Relaxed structures: La2Si3N4O3

In La2Si3N4O3, every La atom was replaced by Sc, Y or Lu. Each began in the structure of La2Si3N4O3, and the atoms and the lattice relaxed within its symmetry.

Y2Si3N4O3 (P-421m), relaxed in PBE:
{"group": "P-42_1m", "cell": {"a": 7.64, "c": 4.94}, "sites": [["N", "8f", 0.0774, 0.8328, 0.7919], ["O", "2c", 0, 0.5, 0.8145], ["O", "4e", 0.1316, 0.6316, 0.2787], ["Si", "2a", 0, 0, 0], ["Si", "4e", 0.1453, 0.6453, 0.9452], ["Y", "4e", 0.1706, 0.3294, 0.4958]]}

Lu2Si3N4O3 (P-421m), held on the lattice of La2Si3N4O3, relaxed in PBE:
{"group": "P-42_1m", "cell": {"a": 7.828, "c": 5.166}, "sites": [["Lu", "4e", 0.1841, 0.3159, 0.493], ["N", "8f", 0.0824, 0.8337, 0.799], ["O", "2c", 0, 0.5, 0.8251], ["O", "4e", 0.1398, 0.6398, 0.2708], ["Si", "2a", 0, 0, 0], ["Si", "4e", 0.1451, 0.6451, 0.9462]]}
